Computed properties of Hf4CoCu3 (Pmm2)

This crystal was derived from Zr4CoNi3 (Pmm2) by replacing Zr by Sc, then replacing Ni by Cu, then replacing Sc by Hf.

The geometry is from r2SCAN (VASP, 500 eV cutoff) under symmetry constraints. Values from the machine-learned potential PET-OMat-S follow a separate relaxation.

Computing times, on virtual CPUs of a shared Intel Xeon server
Method | k-points | One run
r2SCAN (VASP) | 12×9×4 | not given
r2SCAN (GPAW) | 12×9×4 | 4.9 min on 8 CPUs
MVS (VASP) | 12×9×4 | not given
PET-OMat-S | n/a | under 1 s on 1 CPU
One run is the wall time to compute the 8-atom cell from scratch, at fixed geometry with those k-points, plus any analysis of its bands, orbitals and charges, which differs between methods.

The properties listed below are for a state with no moment on Co. The density of states is a broadened average over interpolated bands, and can be 20% or more from the value at the Fermi level itself.

data_Hf4CoCu3
_symmetry_space_group_name_H-M 'Pmm2'
_symmetry_Int_Tables_number 25
_cell_length_a 3.219
_cell_length_b 4.124
_cell_length_c 9.932
_cell_angle_alpha 90
_cell_angle_beta 90
_cell_angle_gamma 90
loop_
_atom_site_label
_atom_site_fract_x
_atom_site_fract_y
_atom_site_fract_z
Co1 0 0 0.7288
Cu1 0 0.5 0.5659
Cu2 0.5 0 0.2196
Cu3 0.5 0.5 0.0668
Hf1 0 0 0.9876
Hf2 0 0.5 0.2935
Hf3 0.5 0 0.5076
Hf4 0.5 0.5 0.7846

Property | r2SCAN | PET-OMat-S
Formation energy (eV/atom) | −0.179 | −0.207
Volume per atom (Å³) | 16.48 | 16.80
Bulk modulus (GPa) | n/a | 131
Density of states at E_F (states/eV per atom) | 0.87 | n/a

It has no band gap in r2SCAN.

At 0 K, PET-OMat-S finds it unstable, with imaginary vibration in a supercell of 64 atoms (down to 31i cm⁻¹).